Crystal record: BaScCuSe3 (Cmcm)

The starting structure is a calculated one, made by putting other elements into a structure from the Materials Project or the Crystallography Open Database and relaxing it with the learned potential PET-OMat.

r2SCAN: meta-GGA DFT (our DFT code), gave the structure
PBEsol: plane-wave DFT (our DFT code), relaxed for itself
MACE-MPA-0+D3(BJ): machine-learned potential, relaxed for itself

Computing times, on virtual CPUs of a shared AMD EPYC server
Method | k-points | One run
r2SCAN (our DFT code) | 7×7×3 | 67 s on 2 CPUs
r2SCAN (VASP) | 7×7×3 | not given
PBEsol (our DFT code) | 7×7×3 | 78 s on 1 CPU
r2SCAN+rVV10 (our DFT code) | 7×7×3 | 54 s on 1 CPU
HSE06 (our DFT code) | 4×4×2 | 80 s on 2 CPUs
MACE-MPA-0+D3(BJ) | n/a | under 1 s on 1 CPU
One run is the wall time to compute the 12-atom cell from scratch, at fixed geometry with those k-points, plus any analysis of its bands, orbitals and charges, which differs between methods. Semilocal runs correct the energies, forces and stresses of HSE06 (our DFT code) for a coarse k-mesh, and a single run's time leaves them out.

{"space_group": "Cmcm (No. 63)", "abc_angstrom": [4.061, 13.927, 10.247], "angles": [90, 90, 90], "sites": [["Sc", "4a", 0, 0, 0], ["Cu", "4c", 0, 0.4671, 0.25], ["Se", "4c", 0, 0.0655, 0.25], ["Se", "8f", 0, 0.3709, 0.0532], ["Ba", "4c", 0, 0.7475, 0.25]]}

Sc has 6 Se at 2.72 to 2.77 Å.

Method | Formation energy (eV/atom) | Bulk modulus (GPa) | Shear modulus (GPa)
r2SCAN | −1.741 | n/a | n/a
PBEsol | −1.531 | 56 | 33
MACE-MPA-0+D3(BJ) | −1.545 | 53 | 32

At 0 K, PBEsol finds no imaginary vibration at the zone centre.